Computed properties of CsRbAgAuCl6 (F-43m)

This crystal was modelled from Cs2AgSbCl6 (Fm-3m) by replacing 50% of the Cs by Rb in an ordered pattern, then replacing Sb by Au.

The geometry is from r2SCAN (VASP, 450 eV cutoff) under symmetry constraints. Values from PBEsol (VASP), the machine-learned potential MACE-MPA-0 and TPSS (VASP) follow a separate relaxation.

Computing times, on virtual CPUs of a shared Intel Xeon server
Method | k-points | One run
r2SCAN (VASP) | 5×5×5 | 3.5 min on 1 CPU
PBEsol (VASP) | 5×5×5 | 85 s on 1 CPU
TPSS (VASP) | 5×5×5 | 3.2 min on 1 CPU
HSE06 (VASP) | 3×3×3 | 3.9 min on 8 CPUs
MACE-MPA-0 | n/a | under 1 s on 1 CPU
One run is the wall time to compute the 10-atom cell from scratch, at fixed geometry with those k-points, plus any analysis of its bands, orbitals and charges, which differs between methods.

A machine-learned potential finds that this structure, once disturbed, distorts and gains at least 58 meV per atom. The density of states is a broadened average over interpolated bands, and can be 20% or more from the value at the Fermi level itself.

The crystal is cubic (F-43m). Its primitive cell in POSCAR format:
CsRbAgAuCl6
1.0
-3.6203 5.1199 3.6203
0 0 7.2406
3.6203 5.1199 3.6203
Cl Ag Au Rb Cs
6 1 1 1 1
Direct
0.7527 0.2473 0.2473
0.7527 0.2473 0.7527
0.2473 0.7527 0.7527
0.2473 0.2473 0.7527
0.7527 0.7527 0.2473
0.2473 0.7527 0.2473
0.5 0.5 0.5
0 0 0
0.25 0.25 0.25
0.75 0.75 0.75

Property | r2SCAN | PBEsol | MACE-MPA-0 | TPSS
Formation energy (eV/atom) | −1.248 | −1.094 | −1.144 | −1.022
Volume per atom (Å³) | 26.84 | 25.89 | 27.92 | 27.60
Density of states at E_F (states/eV per atom) | 0.23 | 0.21 | n/a | 0.25

It has no band gap in r2SCAN, and the states at the Fermi level are mainly Cl p and Au d.

At 0 K, MACE-MPA-0 finds it unstable, with imaginary vibration at the zone centre (down to 134i cm⁻¹).